Relaxed structures: ZnAuAg3

The Zn and Au atoms of ZnAuAg3 were arranged in different patterns on the sites that they share. All patterns used one cell of 15 atoms with 6 of these sites, and the atoms and the lattice relaxed.

ZnAuAg3 (Cm), Cm order with 100% unlike pairs, relaxed in r2SCAN (doubtful: the k-mesh, or the interpolation on it, may be too coarse):
{"group": "Cm", "cell": {"a": 8.88, "b": 4.06, "c": 6.263, "beta": 132.38}, "sites": [["Ag", "2a", 0.1036, 0.5, 0.8074], ["Ag", "2a", 0.3991, 0, 0.2052], ["Ag", "2a", 0.4978, 0.5, 0.9938], ["Au", "2a", 0.1965, 0, 0.5854], ["Zn", "2a", 0.303, 0.5, 0.4082]]}

ZnAuAg3 (Cm), Cm order with 100% unlike pairs, relaxed in PBEsol (doubtful: the k-mesh, or the interpolation on it, may be too coarse):
{"group": "Cm", "cell": {"a": 8.798, "b": 4.031, "c": 6.204, "beta": 132.68}, "sites": [["Ag", "2a", 0.002, 0, 0.0058], ["Ag", "2a", 0.1, 0.5, 0.7949], ["Ag", "2a", 0.3969, 0, 0.1931], ["Au", "2a", 0.3033, 0.5, 0.412], ["Zn", "2a", 0.1979, 0, 0.5941]]}

ZnAuAg3 (Cm), Cm order with 56% unlike pairs, relaxed in r2SCAN (doubtful: the k-mesh, or the interpolation on it, may be too coarse):
{"group": "Cm", "cell": {"a": 8.916, "b": 12.49, "c": 6.244, "beta": 133.88}, "sites": [["Ag", "2a", 0.1593, 0.5, 0.0065], ["Ag", "2a", 0.3812, 0.5, 0.6153], ["Ag", "2a", 0.4713, 0, 0.3843], ["Ag", "4b", 0.1778, 0.1654, 0.0082], ["Ag", "4b", 0.3738, 0.1638, 0.6178], ["Ag", "4b", 0.4591, 0.3321, 0.3946], ["Au", "2a", 0.0743, 0, 0.2226], ["Au", "4b", 0.2681, 0.3329, 0.7912], ["Zn", "2a", 0.2653, 0, 0.7943], ["Zn", "4b", 0.07, 0.3285, 0.2092]]}

ZnAuAg3 (Cm), Cm order with 56% unlike pairs, relaxed in PBEsol (doubtful: the k-mesh, or the interpolation on it, may be too coarse):
{"group": "Cm", "cell": {"a": 8.814, "b": 12.24, "c": 6.182, "beta": 133.26}, "sites": [["Ag", "2a", 0.1597, 0.5, 0.0082], ["Ag", "2a", 0.3786, 0.5, 0.6118], ["Ag", "2a", 0.471, 0, 0.3845], ["Ag", "4b", 0.1769, 0.1654, 0.0071], ["Ag", "4b", 0.373, 0.1636, 0.6163], ["Ag", "4b", 0.4618, 0.3317, 0.3973], ["Au", "2a", 0.0731, 0, 0.2174], ["Au", "4b", 0.2683, 0.3338, 0.7948], ["Zn", "2a", 0.263, 0, 0.7918], ["Zn", "4b", 0.0718, 0.3279, 0.2101]]}

ZnAuAg3 (P1), relaxed in PBEsol (doubtful: the k-mesh, or the interpolation on it, may be too coarse):
15
Lattice="-4.4093 -0.0181 4.4991 4.54 0.0061 4.577 4.491 5.995 0.0307" pbc="T T T"
Ag 2.679 4.034 0.94
Au 0.849 1.978 1.858
Au 3.628 1.982 2.749
Zn 3.664 5.974 2.749
Ag 1.831 4.041 3.598
Ag 6.299 5.988 3.714
Ag 0.046 2.015 4.54
Ag 4.526 3.999 4.629
Ag 2.732 1.956 5.496
Ag 2.803 5.977 5.463
Zn 0.947 0.017 6.369
Au 1.003 4.022 6.393
Zn 3.647 3.969 7.283
Ag 1.924 1.95 8.175
Ag 4.597 5.956 9.077
